Relaxed structures: Ca4InSb

Films of Ca4InSb with (101) faces were cut to different thicknesses. Each has the bulk's composition, and bare surfaces. Indices refer to the conventional cell of the ordered crystal (P4/mmm). The in-plane lattice was held at the bulk's, and all atoms relaxed.

The (101) surface of Ca4InSb (P4/mmm), 4.3 Å film, relaxed in r2SCAN:
6
Lattice="9.2292 0 0 0 5.3451 0 0 0 15.2259" pbc="T T F"
Ca 4.718 2.673 6.506
Ca 9.11 0 6.616
In 6.136 0 7.613
Sb 1.521 2.673 7.613
Ca 3.161 0 8.61
Ca 7.553 2.673 8.72

The (101) surface of Ca4InSb (P4/mmm), 4.3 Å film, relaxed in PBEsol:
6
Lattice="9.1337 0 0 0 5.2832 0 0 0 15.2259" pbc="T T F"
Ca 4.661 2.642 6.512
Ca 9.022 0 6.613
In 6.072 0 7.613
Sb 1.506 2.642 7.613
Ca 3.123 0 8.613
Ca 7.484 2.642 8.714

The (101) surface of Ca4InSb (P4/mmm), 8.6 Å film, relaxed in r2SCAN:
12
Lattice="9.2292 0 0 0 5.3451 0 0 0 19.5353" pbc="T T F"
Ca 4.724 2.673 6.55
Ca 9.11 0 6.577
Sb 1.514 2.673 7.509
In 6.149 0 7.595
Ca 3.12 0 8.697
Ca 7.613 2.673 8.694
Ca 6.058 0 10.838
Ca 1.566 2.673 10.841
In 3.03 0 11.94
Sb 7.664 2.673 12.027
Ca 0.069 0 12.959
Ca 4.454 2.673 12.986

The (101) surface of Ca4InSb (P4/mmm), 8.6 Å film, relaxed in PBEsol:
12
Lattice="9.1337 0 0 0 5.2832 0 0 0 19.5353" pbc="T T F"
Ca 9.026 0 6.605
Ca 4.663 2.642 6.584
Sb 1.502 2.642 7.521
In 6.084 0 7.608
Ca 3.083 0 8.711
Ca 7.54 2.642 8.709
Ca 6 0 10.824
Ca 1.544 2.642 10.827
In 2.999 0 11.927
Sb 7.582 2.642 12.014
Ca 0.057 0 12.93
Ca 4.42 2.642 12.951

The (101) surface of Ca4InSb (P4/mmm), 12.9 Å film, relaxed in r2SCAN:
18
Lattice="9.2292 0 0 0 5.3451 0 0 0 23.8448" pbc="T T F"
Ca 4.708 2.673 6.52
Ca 9.113 0 6.55
Sb 1.51 2.673 7.512
In 6.141 0 7.55
Ca 7.611 2.673 8.641
Ca 3.117 0 8.684
Ca 6.061 0 10.794
Ca 1.573 2.673 10.857
In 3.043 0 11.922
Sb 7.657 2.673 11.922
Ca 4.512 2.673 12.988
Ca 0.024 0 13.051
Ca 2.968 0 15.161
Ca 7.704 2.673 15.204
In 9.173 0 16.295
Sb 4.575 2.673 16.333
Ca 6.201 0 17.295
Ca 1.377 2.673 17.324

The (101) surface of Ca4InSb (P4/mmm), 12.9 Å film, relaxed in PBEsol:
18
Lattice="9.1337 0 0 0 5.2832 0 0 0 23.8448" pbc="T T F"
Ca 9.028 0 6.602
Ca 4.639 2.642 6.577
In 6.072 0 7.583
Sb 1.494 2.642 7.551
Ca 3.078 0 8.719
Ca 7.533 2.642 8.677
Ca 6.005 0 10.806
Ca 1.547 2.642 10.864
In 3.011 0 11.922
Sb 7.578 2.642 11.922
Ca 0.017 0 13.039
Ca 4.476 2.642 12.981
Ca 2.945 0 15.126
Ca 7.623 2.642 15.168
In 9.084 0 16.262
Sb 4.528 2.642 16.294
Ca 6.128 0 17.243
Ca 1.383 2.642 17.268

The (101) surface of Ca4InSb (P4/mmm), 17.2 Å film, relaxed in r2SCAN:
24
Lattice="9.2292 0 0 0 5.3451 0 0 0 28.1542" pbc="T T F"
Ca 9.11 0 6.525
Ca 4.706 2.673 6.499
In 6.141 0 7.529
Sb 1.507 2.673 7.485
Ca 7.609 2.673 8.621
Ca 3.114 0 8.659
Ca 6.061 0 10.77
Ca 1.566 2.673 10.832
In 3.038 0 11.889
Sb 7.654 2.673 11.914
Ca 4.512 2.673 12.941
Ca 0.021 0 13.032
Ca 2.97 0 15.122
Ca 7.709 2.673 15.213
Sb 4.567 2.673 16.24
In 9.183 0 16.266
Ca 1.426 2.673 17.323
Ca 6.16 0 17.384
Ca 9.107 0 19.495
Ca 4.612 2.673 19.534
In 6.08 0 20.625
Sb 1.485 2.673 20.669
Ca 3.111 0 21.629
Ca 7.515 2.673 21.655

The (101) surface of Ca4InSb (P4/mmm), 17.2 Å film, relaxed in PBEsol:
24
Lattice="9.1337 0 0 0 5.2832 0 0 0 28.1542" pbc="T T F"
Ca 9.02 0 6.599
Ca 4.636 2.642 6.58
Sb 1.487 2.642 7.545
In 6.069 0 7.585
Ca 3.072 0 8.716
Ca 7.528 2.642 8.68
Ca 6.001 0 10.806
Ca 1.537 2.642 10.861
In 3.003 0 11.91
Sb 7.573 2.642 11.937
Ca 0.014 0 13.039
Ca 4.47 2.642 12.957
Ca 2.947 0 15.115
Ca 7.625 2.642 15.197
In 9.091 0 16.244
Sb 4.522 2.642 16.217
Ca 6.093 0 17.348
Ca 1.424 2.642 17.294
Ca 9.022 0 19.438
Ca 4.567 2.642 19.474
In 6.026 0 20.569
Sb 1.474 2.642 20.609
Ca 3.075 0 21.555
Ca 7.459 2.642 21.574
